Computed properties of NbTiFe (Imma)

NbTiFe was modelled from NbMnFe (Imma) by replacing Mn by Ti.

The geometry is from r2SCAN (our DFT code, 500 eV cutoff) under symmetry constraints. Single-point runs followed with revTPSS (VASP). Values from PBEsol (our DFT code) and the machine-learned potential MACE-MPA-0 follow a separate relaxation.

Computing times, on virtual CPUs of a shared AMD EPYC server
Method | k-points | One run
r2SCAN (our DFT code) | 10×10×10 | 1.7 min on 2 CPUs
PBEsol (our DFT code) | 10×10×10 | 87 s on 1 CPU
revTPSS (VASP) | 10×10×10 | not given
r2SCAN+SOC (VASP) | 10×10×10 | not given
rMS-RPBEl (VASP) | 10×10×10 | not given
MACE-MPA-0 | n/a | under 1 s on 1 CPU
One run is the wall time to compute the 6-atom cell from scratch, at fixed geometry with those k-points, plus any analysis of its bands, orbitals and charges, which differs between methods.

r2SCAN tends to overstate a metal's moments. The density of states is a broadened average over interpolated bands, and can be 20% or more from the value at the Fermi level itself. Bulk NbTiFe was computed with parallel spins. At its relaxed geometry under PBEsol, one antiparallel start ends within 15 meV per magnetic atom, so the true order is left open. That test may not hold for r2SCAN, which finds much larger moments.

The crystal is orthorhombic (Imma). Its primitive cell in fractional coordinates:
a, b, c = 5.035, 5.035, 5.035 Å; α, β, γ = 117.04°, 120.75°, 91.95°
Ti 0 0.5 0
Ti 0 0 0.5
Fe 0.5 0 0.5
Fe 0 0 0
Nb 0.3768 0.6268 0.75
Nb 0.6232 0.3732 0.25

Formation energy (eV/atom): PBEsol gives −0.167, MACE-MPA-0 gives −0.107
Spin moment per atom (μB): PBEsol gives 0.14, revTPSS gives 0.32
Volume per atom (Å³): PBEsol gives 14.46, MACE-MPA-0 gives 15.05
Bulk modulus (GPa): PBEsol gives 188, MACE-MPA-0 gives 170
Density of states at E_F (states/eV per atom): PBEsol gives 1.00, revTPSS gives 0.92
Shear modulus (GPa): PBEsol gives 70, MACE-MPA-0 gives 52
Debye temperature from elasticity (K): PBEsol gives 419, MACE-MPA-0 gives 364

The hybrid HSE06 in our DFT code has no result, as its electronic state failed the program's own checks.

At 0 K, r2SCAN finds no imaginary vibration at the zone centre.